Relaxed structures: Na3MoO3F3

In Na3MoO3F3, a fraction x of the Na atoms was replaced by Li. Every composition used one cell of 10 atoms with 3 of these sites, and the atoms and the lattice relaxed.

Na3MoO3F3 (R3), relaxed in PBEsol (Quantum ESPRESSO):
{"group": "R3", "cell": {"a": 5.626, "c": 14.609}, "sites": [["F", "9b", 0.0263, 0.7492, 0.3684], ["Mo", "3a", 0, 0, 0.2662], ["Na", "3a", 0, 0, 0.4931], ["Na", "3a", 0, 0, 0.7748], ["Na", "3a", 0, 0, 0.9937], ["O", "9b", 0.0754, 0.3636, 0.8821]]}

Na3MoO3F3 (R3), relaxed in LDA (GPAW):
{"group": "R3", "cell": {"a": 5.478, "c": 14.124}, "sites": [["F", "9b", 0.0788, 0.6917, 0.297], ["Mo", "3a", 0, 0, 0.7349], ["Na", "3a", 0, 0, 0.006], ["Na", "3a", 0, 0, 0.2248], ["Na", "3a", 0, 0, 0.5066], ["O", "9b", 0.0262, 0.4053, 0.4525]]}

Na3MoO3F3 (R3), relaxed in vdW-DF3-opt1 (Quantum ESPRESSO):
{"group": "R3", "cell": {"a": 5.586, "c": 14.459}, "sites": [["F", "9b", 0.0794, 0.692, 0.2974], ["Mo", "3a", 0, 0, 0.7344], ["Na", "3a", 0, 0, 0.0057], ["Na", "3a", 0, 0, 0.2251], ["Na", "3a", 0, 0, 0.507], ["O", "9b", 0.0275, 0.4055, 0.4521]]}

Na3MoO3F3 (R3), relaxed in r2SCAN (VASP):
{"group": "R3", "cell": {"a": 5.576, "c": 14.526}, "sites": [["F", "9b", 0.0248, 0.745, 0.3694], ["Mo", "3a", 0, 0, 0.2656], ["Na", "3a", 0, 0, 0.4911], ["Na", "3a", 0, 0, 0.7755], ["Na", "3a", 0, 0, 0.9933], ["O", "9b", 0.0718, 0.3612, 0.8818]]}

Na3MoO3F3 (R3), relaxed in PBEsol0 (VASP):
{"group": "R3", "cell": {"a": 5.572, "c": 14.503}, "sites": [["F", "9b", 0.082, 0.6924, 0.2983], ["Mo", "3a", 0, 0, 0.7341], ["Na", "3a", 0, 0, 0.0065], ["Na", "3a", 0, 0, 0.2249], ["Na", "3a", 0, 0, 0.5075], ["O", "9b", 0.0311, 0.4086, 0.451]]}

Na2LiMoO3F3 (R3), relaxed in PBEsol (Quantum ESPRESSO):
{"group": "R3", "cell": {"a": 5.332, "c": 15.104}, "sites": [["F", "9b", 0.0629, 0.6892, 0.0355], ["Li", "3a", 0, 0, 0.9798], ["Mo", "3a", 0, 0, 0.2701], ["Na", "3a", 0, 0, 0.487], ["Na", "3a", 0, 0, 0.7721], ["O", "9b", 0.0585, 0.3495, 0.8879]]}

Na2LiMoO3F3 (R3), relaxed in LDA (GPAW):
{"group": "R3", "cell": {"a": 5.206, "c": 14.636}, "sites": [["F", "9b", 0.0598, 0.6882, 0.0368], ["Li", "3a", 0, 0, 0.9799], ["Mo", "3a", 0, 0, 0.2692], ["Na", "3a", 0, 0, 0.4866], ["Na", "3a", 0, 0, 0.7729], ["O", "9b", 0.0557, 0.3463, 0.8867]]}

Na2LiMoO3F3 (R3), relaxed in vdW-DF3-opt1 (Quantum ESPRESSO):
{"group": "R3", "cell": {"a": 5.303, "c": 14.967}, "sites": [["F", "9b", 0.0606, 0.6897, 0.0363], ["Li", "3a", 0, 0, 0.981], ["Mo", "3a", 0, 0, 0.2695], ["Na", "3a", 0, 0, 0.4863], ["Na", "3a", 0, 0, 0.7724], ["O", "9b", 0.0552, 0.3475, 0.887]]}

Na2LiMoO3F3 (R3), relaxed in r2SCAN (VASP):
{"group": "R3", "cell": {"a": 5.297, "c": 14.991}, "sites": [["F", "9b", 0.0597, 0.6894, 0.0365], ["Li", "3a", 0, 0, 0.9811], ["Mo", "3a", 0, 0, 0.2693], ["Na", "3a", 0, 0, 0.4848], ["Na", "3a", 0, 0, 0.7729], ["O", "9b", 0.0547, 0.3483, 0.8872]]}

Na2LiMoO3F3 (R3), relaxed in PBEsol0 (VASP):
{"group": "R3", "cell": {"a": 5.285, "c": 14.973}, "sites": [["F", "9b", 0.0213, 0.729, 0.6311], ["Li", "3a", 0, 0, 0.0202], ["Mo", "3a", 0, 0, 0.7302], ["Na", "3a", 0, 0, 0.2272], ["Na", "3a", 0, 0, 0.5135], ["O", "9b", 0.0174, 0.3918, 0.4454]]}

NaLi2MoO3F3 (R3), relaxed in vdW-DF3-opt1 (Quantum ESPRESSO):
{"group": "R3", "cell": {"a": 5.18, "c": 14.281}, "sites": [["F", "9b", 0.072, 0.7045, 0.0408], ["Li", "3a", 0, 0, 0.4823], ["Li", "3a", 0, 0, 0.9848], ["Mo", "3a", 0, 0, 0.2669], ["Na", "3a", 0, 0, 0.7714], ["O", "9b", 0.0244, 0.3546, 0.8838]]}

NaLi2MoO3F3 (R3), relaxed in r2SCAN (VASP):
{"group": "R3", "cell": {"a": 5.175, "c": 14.296}, "sites": [["F", "9b", 0.0342, 0.6304, 0.2927], ["Li", "3a", 0, 0, 0.015], ["Li", "3a", 0, 0, 0.518], ["Mo", "3a", 0, 0, 0.7335], ["Na", "3a", 0, 0, 0.2274], ["O", "9b", 0.0039, 0.3119, 0.783]]}

NaLi2MoO3F3 (R3), relaxed in HSE06 (VASP):
{"group": "R3", "cell": {"a": 5.22, "c": 14.424}, "sites": [["F", "9b", 0.0721, 0.7019, 0.0391], ["Li", "3a", 0, 0, 0.4827], ["Li", "3a", 0, 0, 0.9895], ["Mo", "3a", 0, 0, 0.2661], ["Na", "3a", 0, 0, 0.7726], ["O", "9b", 0.0296, 0.3625, 0.8837]]}

NaLi2MoO3F3 (R3), relaxed in LDA (SIESTA):
{"group": "R3", "cell": {"a": 5.116, "c": 14.021}, "sites": [["F", "9b", 0.0749, 0.7077, 0.0421], ["Li", "3a", 0, 0, 0.4823], ["Li", "3a", 0, 0, 0.9821], ["Mo", "3a", 0, 0, 0.2676], ["Na", "3a", 0, 0, 0.7693], ["O", "9b", 0.0213, 0.3487, 0.8839]]}

Li3MoO3F3 (R3), relaxed in PBEsol (Quantum ESPRESSO):
{"group": "R3", "cell": {"a": 5.046, "c": 13.852}, "sites": [["F", "9b", 0.0424, 0.6709, 0.2911], ["Li", "3a", 0, 0, 0.0131], ["Li", "3a", 0, 0, 0.2243], ["Li", "3a", 0, 0, 0.518], ["Mo", "3a", 0, 0, 0.7339], ["O", "9b", 0.0064, 0.363, 0.4528]]}

Li3MoO3F3 (R3), relaxed in LDA (GPAW):
{"group": "R3", "cell": {"a": 4.953, "c": 13.55}, "sites": [["F", "9b", 0.0412, 0.6715, 0.2905], ["Li", "3a", 0, 0, 0.014], ["Li", "3a", 0, 0, 0.2229], ["Li", "3a", 0, 0, 0.5182], ["Mo", "3a", 0, 0, 0.7345], ["O", "9b", 0.0047, 0.3622, 0.4533]]}

Li3MoO3F3 (R3), relaxed in vdW-DF3-opt1 (Quantum ESPRESSO):
{"group": "R3", "cell": {"a": 5.031, "c": 13.824}, "sites": [["F", "9b", 0.0037, 0.7069, 0.376], ["Li", "3a", 0, 0, 0.4817], ["Li", "3a", 0, 0, 0.7758], ["Li", "3a", 0, 0, 0.9873], ["Mo", "3a", 0, 0, 0.2658], ["O", "9b", 0.0275, 0.3384, 0.8803]]}

Li3MoO3F3 (R3), relaxed in r2SCAN (VASP):
{"group": "R3", "cell": {"a": 5.026, "c": 13.847}, "sites": [["F", "9b", 0.0036, 0.7065, 0.3762], ["Li", "3a", 0, 0, 0.481], ["Li", "3a", 0, 0, 0.7762], ["Li", "3a", 0, 0, 0.9862], ["Mo", "3a", 0, 0, 0.2656], ["O", "9b", 0.0279, 0.3387, 0.8806]]}

Li3MoO3F3 (R3), relaxed in PBEsol0 (VASP):
{"group": "R3", "cell": {"a": 5.006, "c": 13.753}, "sites": [["F", "9b", 0.0042, 0.7095, 0.3754], ["Li", "3a", 0, 0, 0.482], ["Li", "3a", 0, 0, 0.7764], ["Li", "3a", 0, 0, 0.9866], ["Mo", "3a", 0, 0, 0.2658], ["O", "9b", 0.0306, 0.3409, 0.8807]]}
